Relaxed structures: Fe3Pt5CoNi

In Fe3Pt5CoNi, every Pt atom was replaced by Ag, Ir or Au. Each began in the structure of Fe3Pt5CoNi, and the atoms and the lattice relaxed within its symmetry.

Fe3Pt5CoNi (Pm), spin-polarized, relaxed in PBEsol (VASP):
{"group": "Pm", "cell": {"a": 5.993, "b": 3.671, "c": 6.008, "beta": 90.04}, "sites": [["Co", "1a", 0.2925, 0, 0.3999], ["Fe", "1a", 0.105, 0, 0.7944], ["Fe", "1a", 0.5004, 0, 0.004], ["Fe", "1a", 0.9012, 0, 0.2018], ["Ni", "1a", 0.7019, 0, 0.6], ["Pt", "1b", 0.2001, 0.5, 0.1006], ["Pt", "1b", 0.4015, 0.5, 0.6986], ["Pt", "1b", 0.5981, 0.5, 0.3021], ["Pt", "1b", 0.8, 0.5, 0.8988], ["Pt", "1b", 0.9992, 0.5, 0.4997]]}

Fe3Au5CoNi (Pm), held on the lattice of Fe3Pt5CoNi, spin-polarized, relaxed in PBEsol (VASP):
{"group": "Pm", "cell": {"a": 5.993, "b": 3.671, "c": 6.008, "beta": 90.04}, "sites": [["Au", "1b", 0.2011, 0.5, 0.1003], ["Au", "1b", 0.4009, 0.5, 0.6967], ["Au", "1b", 0.6005, 0.5, 0.3012], ["Au", "1b", 0.7978, 0.5, 0.9001], ["Au", "1b", 0.9995, 0.5, 0.5019], ["Co", "1a", 0.2921, 0, 0.3949], ["Fe", "1a", 0.1043, 0, 0.8028], ["Fe", "1a", 0.4962, 0, 0.0039], ["Fe", "1a", 0.9049, 0, 0.1966], ["Ni", "1a", 0.7028, 0, 0.6017]]}
